Relaxed structures: Zn2PbBi

In Zn2PbBi, every Bi atom was replaced by P, As, Sn or Sb. Each began in the structure of Zn2PbBi, and the atoms and the lattice relaxed within its symmetry.

Zn2PbBi (Pm), relaxed in PBE (VASP):
{"group": "Pm", "cell": {"a": 4.328, "b": 4.243, "c": 5.715, "beta": 111.29}, "sites": [["Bi", "1b", 0.5567, 0.5, 0.5789], ["Pb", "1a", 0.2775, 0, 0.0076], ["Zn", "1a", 0.9875, 0, 0.447], ["Zn", "1b", 0.8473, 0.5, 0.1485]]}

Zn2PbBi (Pm), relaxed in revPBE (SIESTA):
{"group": "Pm", "cell": {"a": 4.341, "b": 4.295, "c": 5.776, "beta": 111.24}, "sites": [["Bi", "1b", 0.558, 0.5, 0.5817], ["Pb", "1a", 0.2765, 0, 0.0046], ["Zn", "1a", 0.9841, 0, 0.4429], ["Zn", "1b", 0.8505, 0.5, 0.1528]]}

Zn2PbSn (Pm), relaxed in revPBE (SIESTA):
{"group": "Pm", "cell": {"a": 4.163, "b": 4.233, "c": 5.736, "beta": 110.36}, "sites": [["Pb", "1a", 0.269, 0, 0.0035], ["Sn", "1b", 0.9775, 0.5, 0.4133], ["Zn", "1a", 0.549, 0, 0.553], ["Zn", "1b", 0.6914, 0.5, 0.8482]]}

Zn2PbSb (Pm), unstable to distortion according to a learned potential, relaxed in revPBE (SIESTA):
{"group": "Pm", "cell": {"a": 4.246, "b": 4.223, "c": 5.705, "beta": 110.54}, "sites": [["Pb", "1a", 0.279, 0, 0.0046], ["Sb", "1b", 0.5545, 0.5, 0.5765], ["Zn", "1a", 0.9858, 0, 0.452], ["Zn", "1b", 0.8498, 0.5, 0.1489]]}

Zn2PbSn (Pm), held on the lattice of Zn2PbBi, relaxed in PBE (VASP):
{"group": "Pm", "cell": {"a": 4.327, "b": 4.241, "c": 5.715, "beta": 111.25}, "sites": [["Pb", "1a", 0.2713, 0, 0.0043], ["Sn", "1b", 0.5616, 0.5, 0.5806], ["Zn", "1a", 0.9943, 0, 0.45], ["Zn", "1b", 0.8418, 0.5, 0.147]]}

Zn2PbSn (Pm), held on the lattice of Zn2PbBi, relaxed in revPBE (SIESTA):
{"group": "Pm", "cell": {"a": 4.342, "b": 4.294, "c": 5.777, "beta": 111.25}, "sites": [["Pb", "1a", 0.2708, 0, 0.0002], ["Sn", "1b", 0.5628, 0.5, 0.5844], ["Zn", "1a", 0.9889, 0, 0.4455], ["Zn", "1b", 0.8465, 0.5, 0.1518]]}
